Relaxed structures from a DFT study of interstitial Co in ZnO (P63mc)

They can include metastable forms and reference structures, such as a clean host or a free molecule. Learned potentials proposed many of the starting structures, and made any amorphous part.

A periodic cell (CoO36Zn36, charge +1, atomic moments summing to 2 μB), relaxed in r2SCAN:
73
Lattice="9.7064 0 0 4.8532 8.406 0 0 0 10.4233" pbc="T T T"
Zn 6.514 7.405 0.034
Zn 12.897 7.408 0.031
Zn 8.031 4.694 0.055
Zn 11.382 4.696 0.051
Co 9.707 2.809 0.787
O 3.205 1.91 1.973
O 6.486 1.911 1.97
O 4.845 4.699 1.958
O 8.079 4.749 2.046
O 11.314 4.744 2.043
O 6.453 7.537 1.99
O 9.694 7.522 1.952
O 12.938 7.533 1.989
O 9.699 1.95 2.356
Zn 4.845 0.982 2.549
Zn 3.234 3.777 2.611
Zn 6.455 3.776 2.609
Zn 4.843 6.557 2.579
Zn 8.081 6.63 2.617
Zn 11.302 6.628 2.615
Zn 1.653 0.955 2.693
Zn 8.034 0.954 2.689
Zn 9.692 4.005 2.915
O 4.85 0.946 4.523
O 4.849 6.537 4.545
O 3.236 3.779 4.576
O 6.461 3.776 4.575
O 8.111 6.565 4.581
O 11.293 6.566 4.581
O 1.628 0.941 4.676
O 8.073 0.941 4.671
O 9.703 3.771 4.812
Zn 3.278 1.917 5.164
Zn 6.426 1.913 5.164
Zn 4.85 4.693 5.233
Zn 6.464 7.439 5.175
Zn 12.941 7.44 5.176
Zn 9.703 7.522 5.241
Zn 9.703 1.857 5.256
Zn 8.026 4.731 5.262
Zn 11.379 4.733 5.265
O 3.293 1.909 7.131
O 6.399 1.905 7.13
O 6.467 7.366 7.141
O 12.92 7.374 7.141
O 4.841 4.664 7.2
O 8.061 4.651 7.217
O 11.322 4.651 7.221
O 9.694 7.483 7.212
O 9.703 1.763 7.329
Zn 1.793 0.822 7.582
Zn 7.903 0.831 7.596
Zn 9.688 3.724 7.699
Zn 3.235 3.737 7.837
Zn 6.444 3.732 7.831
Zn 4.835 6.518 7.83
Zn 8.097 6.51 7.835
Zn 11.29 6.513 7.833
Zn 4.845 0.939 7.85
Zn 9.716 1.289 9.491
O 1.809 0.765 9.595
O 7.915 0.775 9.604
O 9.705 3.787 9.701
O 4.856 0.959 9.81
O 3.236 3.737 9.806
O 6.469 3.736 9.801
O 8.114 6.506 9.8
O 11.295 6.507 9.8
O 4.851 6.56 9.808
Zn 3.213 1.872 10.421
Zn 6.501 1.872 10.42
Zn 4.855 4.669 10.415
Zn 9.706 7.495 10.404

A periodic cell (CoO36Zn36, charge +3, atomic moments summing to 3.8 μB), relaxed in r2SCAN:
73
Lattice="9.7064 0 0 4.8532 8.406 0 0 0 10.4233" pbc="T T T"
Co 9.711 3.356 1.38
O 6.419 7.466 1.928
O 12.975 7.467 1.926
O 3.199 1.849 1.956
O 6.492 1.852 1.957
O 4.849 4.626 1.963
O 8.262 4.583 1.99
O 11.147 4.59 1.992
O 9.697 7.459 1.956
O 9.694 1.849 2.223
Zn 8.027 6.625 2.5
Zn 11.366 6.627 2.504
Zn 1.657 0.881 2.64
Zn 4.846 0.946 2.564
Zn 8.027 0.879 2.643
Zn 3.214 3.711 2.572
Zn 6.484 3.714 2.575
Zn 4.842 6.483 2.583
Zn 9.694 4.793 3.452
O 4.852 0.868 4.525
O 3.231 3.696 4.534
O 6.466 3.699 4.536
O 8.153 6.385 4.476
O 11.255 6.388 4.48
O 4.85 6.48 4.538
O 1.623 0.873 4.602
O 8.079 0.873 4.603
O 9.702 3.765 5.039
Zn 6.489 7.38 5.129
Zn 12.922 7.381 5.133
Zn 3.264 1.83 5.163
Zn 6.441 1.831 5.163
Zn 9.704 1.794 5.19
Zn 4.848 4.623 5.188
Zn 9.706 7.44 5.195
Zn 7.887 4.647 5.419
Zn 11.518 4.646 5.417
O 3.253 1.866 7.126
O 6.429 1.87 7.125
O 6.473 7.394 7.095
O 12.92 7.399 7.096
O 4.838 4.639 7.155
O 9.701 7.454 7.151
O 9.696 1.816 7.317
O 8.025 4.673 7.356
O 11.365 4.67 7.353
Zn 9.694 3.751 7.515
Zn 1.712 0.836 7.655
Zn 7.968 0.842 7.658
Zn 4.841 0.918 7.78
Zn 3.29 3.673 7.848
Zn 6.388 3.678 7.848
Zn 4.839 6.506 7.757
Zn 8.089 6.582 7.828
Zn 11.308 6.578 7.832
Zn 9.702 1.765 9.595
O 1.675 0.917 9.679
O 8.022 0.921 9.679
O 4.85 0.963 9.75
O 4.851 6.532 9.737
O 3.247 3.721 9.824
O 6.46 3.724 9.822
O 8.088 6.609 9.807
O 11.319 6.609 9.81
O 9.706 3.733 9.97
Zn 7.969 4.784 10.283
Zn 11.449 4.784 10.286
Zn 3.24 1.848 10.41
Zn 6.461 1.852 10.412
Zn 4.855 4.692 10.42
Zn 6.423 7.504 10.379
Zn 9.703 7.544 10.405
Zn 12.988 7.508 10.376

A periodic cell (CoO36Zn36, charge +2, atomic moments summing to 2.9 μB), relaxed in r2SCAN:
73
Lattice="9.7064 0 0 4.8532 8.406 0 0 0 10.4233" pbc="T T T"
Zn 6.468 1.864 0.033
Zn 8.08 4.675 0.027
Zn 9.71 7.476 0.035
Zn 3.3 1.832 0.079
Zn 12.935 7.476 0.052
Zn 9.609 1.796 0.269
Zn 11.339 4.794 0.268
O 4.815 4.661 1.949
O 6.479 1.843 1.995
O 3.249 1.855 2.023
O 8.091 4.666 2.019
O 6.452 7.498 1.952
O 9.728 7.471 1.996
O 12.934 7.473 2.016
O 9.708 1.862 2.187
O 11.323 4.665 2.187
Zn 6.44 3.719 2.544
Zn 8.083 6.568 2.545
Zn 4.849 6.53 2.591
Zn 1.656 0.911 2.679
Zn 4.874 0.917 2.65
Zn 8.05 0.906 2.694
Zn 3.266 3.704 2.68
Zn 9.67 3.748 2.726
Zn 11.326 6.58 2.695
O 6.436 3.691 4.521
O 8.116 6.592 4.524
O 4.899 0.912 4.623
O 4.857 6.532 4.567
O 1.672 0.912 4.656
O 8.102 0.919 4.667
O 3.273 3.693 4.657
O 11.348 6.539 4.668
O 9.694 3.744 4.795
Zn 7.941 4.756 5.039
Zn 9.745 1.775 5.174
Zn 4.888 4.682 5.186
Zn 11.42 4.688 5.177
Zn 6.478 7.426 5.186
Zn 3.3 1.826 5.25
Zn 6.49 1.874 5.257
Zn 9.719 7.464 5.258
Zn 12.976 7.458 5.271
Zn 9.527 3.837 6.988
O 7.931 4.756 7.067
O 6.533 1.857 7.231
O 4.933 4.7 7.163
O 6.48 7.375 7.161
O 9.741 7.41 7.232
O 12.946 7.468 7.244
O 3.279 1.831 7.25
O 9.826 1.911 7.296
O 11.344 4.54 7.298
Zn 1.728 0.74 7.749
Zn 3.452 3.718 7.739
Zn 4.939 0.873 7.835
Zn 4.848 6.534 7.842
Zn 8.141 0.926 7.881
Zn 6.487 3.707 7.861
Zn 8.114 6.527 7.864
Zn 11.354 6.488 7.878
Co 11.001 2.988 8.769
O 4.863 0.925 9.8
O 8.098 0.937 9.847
O 1.577 1.063 9.763
O 3.098 3.701 9.758
O 6.45 3.741 9.823
O 4.838 6.546 9.806
O 11.326 6.527 9.844
O 8.073 6.55 9.825
O 9.761 3.704 10.028
Zn 4.817 4.678 10.413
Zn 6.448 7.499 10.414

A periodic cell (CoO70Zn70, charge +3, atomic moments summing to 3.9 μB), relaxed in r2SCAN:
141
Lattice="9.7064 5.604 -5.2116 3.2355 11.208 5.2116 11.3242 -2.802 5.2116" pbc="T T T"
O 9.72 7.342 -3.289
O 8.078 4.638 -3.234
O 11.301 4.623 -3.236
Zn 9.691 3.705 -2.584
Zn 8.072 6.493 -2.611
Zn 11.363 6.461 -2.601
Zn 6.467 3.769 -2.528
O 9.657 9.543 -0.756
O 11.129 12.078 -0.755
O 1.635 0.9 -0.657
O 6.498 3.744 -0.57
O 9.711 3.74 -0.604
O 12.923 3.74 -0.606
O 16.171 3.734 -0.634
O 14.555 6.529 -0.637
O 8.115 6.568 -0.633
O 11.313 6.558 -0.627
O 12.908 9.328 -0.64
Zn 3.231 1.842 0.004
Zn 6.473 1.856 0.014
Zn 12.934 1.871 0.002
Zn 4.856 4.67 -0.017
Zn 8.114 4.688 0.03
Zn 11.32 4.68 0.034
Zn 14.553 4.665 -0.016
Zn 17.785 4.651 -0.018
Zn 6.461 7.449 -0.033
Zn 9.719 7.505 -0.04
Zn 12.955 7.455 -0.005
Zn 16.16 7.469 -0.026
Zn 14.514 10.271 0.002
Zn 12.915 13.069 -0.023
Zn 9.719 1.889 0.072
Zn 11.375 10.244 0.078
Zn 7.96 10.106 0.201
Zn 19.192 9.471 1.681
O 17.592 10.391 1.828
O 6.494 7.508 1.936
O 9.743 7.535 1.919
O 12.889 13.058 1.932
O 4.847 -0.967 1.999
O 3.228 1.85 1.98
O 6.471 1.846 1.988
O 12.953 1.863 1.985
O 16.197 1.867 1.973
O 1.626 4.667 1.972
O 4.834 4.686 1.957
O 8.099 4.694 2.028
O 11.318 4.673 2.035
O 14.574 4.682 1.969
O 17.839 4.709 1.965
O 12.952 7.483 1.97
O 16.227 7.495 1.956
O 11.309 10.288 2.003
O 14.505 10.29 1.969
O 16.128 13.084 1.977
O 9.712 1.885 2.066
O 19.552 7.571 2.096
O 8.089 10.266 2.077
O 9.715 13.075 2.093
Zn 21.141 6.329 2.448
Zn 6.447 3.72 2.532
Zn 8.123 6.604 2.534
Zn 4.855 0.906 2.596
Zn 8.076 0.911 2.613
Zn 11.344 0.915 2.595
Zn 14.58 0.933 2.594
Zn 3.272 3.701 2.604
Zn 12.97 3.735 2.583
Zn 16.204 3.752 2.55
Zn 4.93 6.538 2.59
Zn 11.336 6.565 2.59
Zn 14.587 6.558 2.561
Zn 17.824 6.564 2.597
Zn 12.928 9.333 2.635
Zn 16.103 9.349 2.593
Zn 14.518 12.153 2.613
Zn 17.751 12.195 2.606
Zn 16.163 14.939 2.626
Zn 9.701 3.753 2.652
Zn 6.426 9.335 2.66
Zn 9.727 9.346 2.688
Zn 8.071 12.15 2.669
Zn 11.344 12.131 2.701
Co 20.666 8.62 3.557
O 6.379 3.712 4.514
O 16.201 3.717 4.529
O 8.06 6.634 4.513
O 14.555 6.562 4.541
O 9.693 -1.877 4.553
O 8.092 0.934 4.611
O 11.36 0.904 4.605
O 14.585 0.902 4.57
O 12.987 3.722 4.597
O 4.803 6.531 4.56
O 11.313 6.535 4.59
O 17.767 6.537 4.562
O 3.194 9.312 4.565
O 6.443 9.342 4.608
O 9.712 9.34 4.635
O 12.942 9.343 4.601
O 16.193 9.353 4.559
O 8.094 12.125 4.622
O 11.351 12.145 4.65
O 17.8 12.135 4.573
O 14.546 12.153 4.593
O 21.021 12.156 4.583
O 19.49 9.298 4.7
O 9.669 3.759 4.756
Zn 7.875 4.795 5.004
Zn 11.333 -1.002 5.141
Zn 9.733 1.781 5.112
Zn 11.414 4.689 5.112
Zn 14.629 4.703 5.124
Zn 12.993 1.841 5.171
Zn 6.419 7.486 5.223
Zn 9.693 7.472 5.224
Zn 12.945 7.478 5.202
Zn 16.147 7.492 5.196
Zn 4.818 10.255 5.217
Zn 8.07 10.253 5.239
Zn 14.559 10.285 5.209
Zn 17.761 10.3 5.201
Zn 19.394 13.097 5.213
Zn 22.65 13.102 5.22
Zn 11.33 10.274 5.252
Zn 21.114 10.456 5.426
O 14.679 4.733 7.117
O 9.716 7.412 7.196
O 12.915 7.418 7.179
O 16.192 7.491 7.164
O 11.321 10.254 7.22
O 14.562 10.26 7.187
O 17.827 10.273 7.156
O 11.314 4.5 7.306
Zn 13.185 3.748 7.659
Zn 11.321 6.49 7.834
Zn 14.581 6.585 7.807
Zn 9.705 9.306 7.811
Zn 12.941 9.307 7.786
Zn 16.202 9.353 7.794

A periodic cell (CoO70Zn70, charge +1, atomic moments summing to 2 μB), relaxed in r2SCAN:
141
Lattice="9.7064 5.604 -5.2116 3.2355 11.208 5.2116 11.3242 -2.802 5.2116" pbc="T T T"
O 11.336 4.649 -3.244
O 8.084 4.651 -3.23
O 9.707 7.442 -3.217
Zn 9.711 3.737 -2.695
Zn 6.453 3.741 -2.605
Zn 8.087 6.522 -2.591
Zn 11.331 6.519 -2.607
O 9.714 3.825 -0.687
O 12.945 9.307 -0.67
O 1.611 0.924 -0.636
O 6.466 3.729 -0.628
O 12.958 3.729 -0.631
O 16.191 3.737 -0.63
O 8.077 6.542 -0.616
O 11.337 6.539 -0.629
O 14.569 6.525 -0.643
O 9.682 9.309 -0.644
O 11.323 12.124 -0.559
O 12.936 14.909 -0.575
Zn 11.316 10.204 -0.068
Zn 14.563 10.216 -0.069
Zn 3.227 1.863 -0.015
Zn 6.488 1.857 -0.023
Zn 12.928 1.86 -0.001
Zn 4.84 4.66 0.007
Zn 8.014 4.719 0.032
Zn 11.416 4.718 0.037
Zn 14.584 4.666 0.006
Zn 17.804 4.651 0.029
Zn 6.457 7.468 0.017
Zn 9.711 7.454 -0.002
Zn 12.965 7.458 -0.003
Zn 16.177 7.45 0.02
Zn 8.088 10.268 -0.008
Zn 12.945 13.047 0.034
Co 9.71 2.79 0.778
O 6.477 1.865 1.949
O 11.315 10.175 1.907
O 14.578 10.172 1.906
O 9.62 13.113 1.908
O 16.268 13.117 1.915
O 4.866 -0.922 1.967
O 3.228 1.853 1.961
O 12.93 1.876 1.97
O 16.167 1.875 1.992
O 17.796 4.643 2
O 1.609 4.672 2.004
O 4.858 4.669 1.988
O 8.085 4.709 2.019
O 11.331 4.711 2.028
O 14.556 4.659 1.979
O 16.181 7.431 1.989
O 6.442 7.483 1.996
O 9.703 7.457 1.973
O 12.958 7.46 1.971
O 19.405 7.455 1.988
O 8.089 10.284 1.969
O 17.773 10.281 2.029
O 12.948 12.982 2.116
O 9.702 1.927 2.337
Zn 11.132 12.036 2.359
Zn 14.762 12.03 2.364
Zn 4.853 0.942 2.59
Zn 14.552 0.939 2.604
Zn 3.232 3.718 2.57
Zn 6.478 3.724 2.596
Zn 12.945 3.736 2.626
Zn 16.167 3.735 2.628
Zn 4.844 6.53 2.634
Zn 14.558 6.518 2.621
Zn 17.801 6.511 2.621
Zn 21.018 6.516 2.593
Zn 8.067 6.586 2.612
Zn 11.337 6.589 2.636
Zn 9.678 9.318 2.604
Zn 12.948 9.321 2.591
Zn 16.19 9.282 2.629
Zn 19.405 9.324 2.588
Zn 6.465 9.362 2.583
Zn 8.042 12.148 2.602
Zn 17.834 12.148 2.64
Zn 16.204 14.958 2.605
Zn 8.037 0.91 2.655
Zn 11.367 0.918 2.661
Zn 9.707 3.98 2.888
Zn 12.949 12.489 4.264
O 11.142 11.964 4.372
O 14.754 11.964 4.377
O 9.712 -1.87 4.585
O 8.084 0.91 4.623
O 11.344 0.916 4.633
O 14.55 0.934 4.586
O 6.496 3.702 4.57
O 12.946 3.734 4.604
O 16.171 3.726 4.605
O 4.86 6.528 4.634
O 8.094 6.511 4.58
O 11.335 6.54 4.611
O 14.553 6.52 4.597
O 17.798 6.517 4.597
O 9.659 9.282 4.573
O 12.941 9.349 4.571
O 16.208 9.28 4.595
O 19.394 9.323 4.567
O 6.471 9.361 4.557
O 8.082 12.148 4.574
O 17.805 12.148 4.606
O 21.029 12.166 4.585
O 9.72 3.775 4.779
Zn 20.985 10.292 5.139
Zn 11.33 -0.955 5.233
Zn 9.71 1.843 5.219
Zn 12.946 1.874 5.241
Zn 14.564 4.659 5.245
Zn 9.697 7.435 5.237
Zn 16.18 7.428 5.228
Zn 6.51 7.504 5.15
Zn 12.957 7.476 5.222
Zn 11.268 10.18 5.213
Zn 14.604 10.188 5.231
Zn 4.86 10.273 5.194
Zn 8.087 10.284 5.202
Zn 17.797 10.273 5.209
Zn 19.413 13.089 5.23
Zn 22.641 13.084 5.211
Zn 8.04 4.679 5.284
Zn 11.386 4.695 5.301
O 14.553 4.663 7.227
O 9.724 7.48 7.202
O 12.959 7.487 7.199
O 16.153 7.47 7.205
O 11.322 10.286 7.175
O 14.546 10.293 7.189
O 17.764 10.284 7.186
O 11.341 4.677 7.264
Zn 11.34 6.564 7.828
Zn 9.704 9.347 7.82
Zn 16.163 9.337 7.813
Zn 12.934 9.355 7.825
Zn 12.949 3.723 7.872
Zn 14.552 6.53 7.854

A periodic cell (CoO70Zn70, charge +2, atomic moments summing to 2.9 μB), relaxed in r2SCAN:
141
Lattice="9.7064 5.604 -5.2116 3.2355 11.208 5.2116 11.3242 -2.802 5.2116" pbc="T T T"
Co 9.703 5.6 -4.265
O 8.165 4.714 -3.305
O 11.246 4.722 -3.31
O 9.713 7.377 -3.311
Zn 6.477 3.74 -2.633
Zn 9.709 3.604 -2.5
Zn 7.975 6.605 -2.501
Zn 11.448 6.608 -2.502
O 6.487 3.745 -0.671
O 12.927 3.77 -0.669
O 9.729 9.31 -0.668
O 1.554 0.898 -0.567
O 9.709 3.743 -0.588
O 16.182 3.741 -0.634
O 19.479 3.697 -0.553
O 8.097 6.536 -0.588
O 11.338 6.546 -0.585
O 14.563 6.551 -0.631
O 12.954 9.337 -0.631
O 11.331 12.144 -0.634
Zn 3.24 1.871 -0.008
Zn 6.471 1.881 -0.012
Zn 9.688 1.853 0.017
Zn 12.928 1.903 -0.028
Zn 4.864 4.663 -0.012
Zn 8.076 4.662 0.03
Zn 11.332 4.676 0.039
Zn 14.555 4.689 -0.01
Zn 17.786 4.673 0.007
Zn 6.45 7.463 0.017
Zn 9.716 7.476 0.039
Zn 12.974 7.491 0.043
Zn 16.176 7.474 0.026
Zn 8.112 10.244 -0.028
Zn 11.338 10.262 -0.01
Zn 14.559 10.275 0.026
Zn 12.939 13.071 0.005
O 12.98 1.901 1.948
O 8.136 10.291 1.948
O 4.833 -0.92 1.966
O 3.27 1.888 1.962
O 6.478 1.874 1.961
O 9.686 1.881 1.979
O 16.201 1.879 1.96
O 1.619 4.645 1.966
O 4.861 4.674 1.961
O 8.075 4.663 1.987
O 11.319 4.674 2.001
O 14.555 4.688 1.963
O 17.764 4.685 1.978
O 6.472 7.448 1.979
O 19.415 7.431 1.973
O 9.707 7.467 2
O 12.944 7.474 2.009
O 16.168 7.477 1.999
O 11.337 10.262 1.963
O 14.559 10.264 1.999
O 17.782 10.266 1.987
O 12.939 13.042 1.976
O 9.727 13.092 1.96
O 16.143 13.098 1.973
Zn 11.343 1.011 2.52
Zn 6.547 9.318 2.52
Zn 4.883 0.941 2.613
Zn 8.079 0.942 2.615
Zn 14.575 0.947 2.591
Zn 6.462 3.731 2.622
Zn 9.695 3.745 2.614
Zn 16.142 3.742 2.607
Zn 3.257 3.757 2.613
Zn 12.95 3.757 2.61
Zn 4.855 6.527 2.615
Zn 8.092 6.524 2.614
Zn 11.329 6.541 2.633
Zn 14.556 6.541 2.639
Zn 21.037 6.522 2.579
Zn 17.773 6.558 2.627
Zn 9.728 9.336 2.61
Zn 12.942 9.336 2.638
Zn 16.173 9.338 2.64
Zn 19.392 9.315 2.596
Zn 8.107 12.15 2.591
Zn 11.312 12.11 2.607
Zn 14.565 12.114 2.626
Zn 17.764 12.136 2.595
Zn 16.167 14.957 2.578
O 11.335 1.12 4.517
O 6.639 9.255 4.517
O 20.864 12.046 4.513
O 8.09 0.924 4.592
O 14.561 0.924 4.569
O 6.457 3.73 4.594
O 16.175 3.728 4.579
O 9.693 3.762 4.583
O 12.969 3.78 4.582
O 4.844 6.546 4.592
O 8.105 6.513 4.583
O 11.335 6.544 4.614
O 17.793 6.524 4.604
O 14.571 6.555 4.622
O 9.758 9.34 4.582
O 12.962 9.341 4.621
O 16.173 9.338 4.623
O 19.381 9.302 4.571
O 8.081 12.148 4.57
O 11.316 12.143 4.579
O 14.546 12.147 4.603
O 17.747 12.133 4.571
O 3.235 9.42 4.658
Zn 11.33 -0.677 4.99
Zn 5.081 10.154 4.985
Zn 22.419 12.945 4.988
Zn 9.661 1.921 5.213
Zn 13.002 1.936 5.208
Zn 8.071 4.66 5.221
Zn 11.322 4.664 5.196
Zn 14.581 4.689 5.228
Zn 6.494 7.405 5.213
Zn 9.701 7.473 5.196
Zn 12.945 7.474 5.24
Zn 16.189 7.476 5.24
Zn 21 10.19 5.202
Zn 8.178 10.292 5.208
Zn 11.351 10.283 5.228
Zn 14.569 10.282 5.24
Zn 17.798 10.275 5.218
Zn 19.325 13.091 5.202
O 11.312 4.623 7.174
O 14.559 4.673 7.219
O 9.66 7.485 7.174
O 11.326 10.273 7.219
O 14.562 10.297 7.25
O 17.799 10.277 7.206
O 12.918 7.46 7.255
O 16.198 7.465 7.251
Zn 11.246 6.493 7.724
Zn 12.935 3.72 7.808
Zn 14.56 6.532 7.812
Zn 9.69 9.342 7.809
Zn 12.936 9.344 7.814
Zn 16.19 9.348 7.805

A periodic cell (CoO36Zn36, charge +3, atomic moments summing to 3.9 μB), relaxed in r2SCAN:
73
Lattice="9.7064 0 0 4.8532 8.406 0 0 0 10.4233" pbc="T T T"
Zn 3.271 1.828 0.055
Zn 9.705 1.833 0.053
Zn 4.904 4.659 0.06
Zn 8.079 4.657 0.057
Zn 11.339 4.665 0.053
Zn 6.488 7.407 0.054
O 6.485 1.851 1.876
O 9.702 7.418 1.881
O 12.969 7.422 1.882
O 3.254 1.82 2.041
O 9.711 1.825 2.038
O 4.856 4.625 2.024
O 8.1 4.629 2.021
O 11.335 4.645 2.032
O 6.48 7.426 2.018
Zn 4.925 0.86 2.477
Zn 8.044 0.865 2.488
Zn 11.335 6.558 2.501
Zn 1.624 0.875 2.588
Zn 3.242 3.701 2.597
Zn 6.479 3.676 2.601
Zn 9.711 3.706 2.597
Zn 4.844 6.502 2.601
Zn 8.115 6.504 2.601
O 4.993 0.833 4.47
O 7.998 0.837 4.477
O 11.344 6.638 4.486
O 1.635 0.951 4.649
O 6.477 3.707 4.575
O 4.871 6.488 4.575
O 8.107 6.496 4.577
O 3.158 3.658 4.664
O 9.794 3.666 4.652
Zn 3.431 1.715 4.907
Zn 9.551 1.733 4.94
Zn 11.329 4.86 5.009
Zn 6.495 1.863 5.201
Zn 4.855 4.624 5.202
Zn 8.098 4.628 5.199
Zn 6.487 7.418 5.201
Zn 9.704 7.429 5.197
Zn 12.989 7.43 5.198
Co 1.67 2.732 6.268
O 3.156 1.912 7.126
O 9.83 1.908 7.106
O 11.345 4.53 7.142
O 6.491 1.849 7.166
O 4.882 4.648 7.171
O 8.091 4.648 7.168
O 6.486 7.423 7.169
O 9.712 7.44 7.163
O 12.969 7.442 7.163
Zn 4.885 0.901 7.77
Zn 8.11 0.91 7.763
Zn 6.489 3.715 7.822
Zn 4.875 6.503 7.821
Zn 8.097 6.501 7.82
Zn 11.342 6.521 7.769
Zn 1.621 0.743 7.98
Zn 3.377 3.814 7.988
Zn 9.602 3.796 7.973
O 4.844 0.918 9.727
O 8.135 0.92 9.723
O 11.342 6.485 9.728
O 6.488 3.729 9.785
O 4.888 6.498 9.785
O 8.086 6.497 9.783
O 1.633 0.901 9.881
O 3.259 3.711 9.887
O 9.719 3.71 9.88
Zn 6.491 1.843 10.33
Zn 9.717 7.438 10.333
Zn 12.965 7.444 10.335

A periodic cell (CoO36Zn36, charge +1, atomic moments summing to 2 μB), relaxed in r2SCAN:
73
Lattice="9.7064 0 0 4.8532 8.406 0 0 0 10.4233" pbc="T T T"
Zn 3.254 1.823 0.022
Zn 4.897 4.656 0.004
Zn 11.323 4.656 0.009
Zn 6.529 7.486 0.008
Zn 9.691 7.489 0.016
Zn 12.966 7.484 0.001
O 6.475 1.853 1.932
O 9.721 1.852 1.929
O 8.096 4.678 1.925
O 3.245 1.846 1.977
O 4.873 4.652 1.97
O 11.32 4.655 1.976
O 6.498 7.473 1.963
O 9.703 7.473 1.971
O 12.956 7.465 1.967
Zn 6.507 3.714 2.546
Zn 9.683 3.713 2.545
Zn 4.881 6.53 2.547
Zn 11.323 6.535 2.55
Zn 1.617 0.927 2.597
Zn 4.869 0.929 2.602
Zn 8.097 0.941 2.551
Zn 3.244 3.718 2.551
Zn 8.099 6.524 2.6
O 8.104 0.97 4.526
O 3.245 3.724 4.541
O 6.532 3.707 4.52
O 9.667 3.701 4.519
O 4.894 6.543 4.532
O 11.323 6.543 4.535
O 1.633 0.939 4.568
O 4.871 0.937 4.572
O 8.107 6.535 4.57
Zn 4.936 4.632 5.031
Zn 11.259 4.63 5.027
Zn 12.965 7.527 5.038
Zn 3.253 1.868 5.175
Zn 6.486 1.863 5.188
Zn 9.726 1.859 5.188
Zn 8.104 4.679 5.189
Zn 6.496 7.48 5.178
Zn 9.722 7.477 5.177
Co 3.237 5.571 6.617
O 4.91 4.648 7.123
O 11.281 4.647 7.126
O 12.961 7.482 7.131
O 3.247 1.841 7.152
O 9.716 1.85 7.158
O 6.481 1.851 7.159
O 8.098 4.663 7.159
O 6.512 7.483 7.151
O 9.699 7.481 7.152
Zn 1.623 0.932 7.786
Zn 4.865 0.93 7.789
Zn 8.096 0.942 7.786
Zn 6.511 3.703 7.785
Zn 9.678 3.7 7.788
Zn 8.102 6.522 7.78
Zn 3.24 3.572 7.947
Zn 5.003 6.604 7.926
Zn 11.193 6.591 7.938
O 8.111 6.537 9.749
O 1.64 0.929 9.756
O 4.867 0.929 9.759
O 8.106 0.923 9.752
O 6.49 3.731 9.751
O 9.727 3.732 9.753
O 4.888 6.538 9.838
O 11.33 6.539 9.846
O 3.254 3.719 9.853
Zn 6.49 1.862 10.388
Zn 9.728 1.861 10.386
Zn 8.109 4.674 10.382

A periodic cell (CoO36Zn36, charge +1, atomic moments summing to 2 μB), relaxed in r2SCAN:
73
Lattice="9.7064 0 0 4.8532 8.406 0 0 0 10.4233" pbc="T T T"
Zn 4.85 4.669 0.015
Zn 6.487 7.5 0.014
O 6.449 1.906 1.901
O 9.775 1.907 1.893
O 11.336 4.624 1.94
O 3.237 1.872 1.964
O 4.845 4.682 1.98
O 8.101 4.673 1.956
O 6.47 7.481 1.981
O 9.694 7.473 1.959
O 12.948 7.494 1.953
Zn 8.142 1.03 2.387
Zn 11.315 6.476 2.449
Zn 4.847 0.95 2.531
Zn 1.625 0.937 2.584
Zn 3.247 3.73 2.59
Zn 6.474 3.749 2.561
Zn 9.704 3.742 2.586
Zn 8.084 6.535 2.575
Zn 4.846 6.551 2.567
Co 11.593 8.333 4.166
O 8.073 1.221 4.44
O 6.461 3.82 4.534
O 11.207 6.475 4.529
O 1.631 0.937 4.562
O 4.911 0.906 4.583
O 3.245 3.726 4.57
O 9.711 3.751 4.556
O 4.862 6.529 4.554
O 8.041 6.534 4.551
Zn 3.251 1.859 5.19
Zn 9.745 1.893 5.19
Zn 11.325 4.613 5.204
Zn 4.849 4.665 5.202
Zn 8.105 4.678 5.183
Zn 6.463 7.487 5.198
Zn 6.459 2.081 5.333
Zn 9.561 7.403 5.335
Zn 13.083 7.225 5.473
O 3.242 1.865 7.155
O 6.457 1.892 7.246
O 9.698 1.855 7.154
O 4.842 4.686 7.17
O 8.081 4.674 7.153
O 11.327 4.676 7.167
O 6.452 7.465 7.166
O 12.943 7.446 7.337
O 9.689 7.457 7.253
Zn 1.621 0.932 7.78
Zn 4.83 0.933 7.832
Zn 8.088 0.958 7.827
Zn 3.234 3.727 7.798
Zn 9.694 3.731 7.766
Zn 6.464 3.782 7.832
Zn 8.046 6.519 7.835
Zn 4.904 6.508 7.903
Zn 11.285 6.5 7.884
O 1.639 0.937 9.748
O 9.706 3.755 9.733
O 4.847 0.938 9.79
O 8.098 0.954 9.795
O 3.248 3.737 9.767
O 6.474 3.775 9.784
O 4.874 6.543 9.842
O 8.078 6.544 9.79
O 11.318 6.534 9.84
Zn 9.743 1.894 10.344
Zn 3.237 1.878 10.411
Zn 6.462 1.899 10.352
Zn 11.329 4.64 10.392
Zn 8.107 4.679 10.41
Zn 9.687 7.483 10.406
Zn 12.952 7.485 10.389
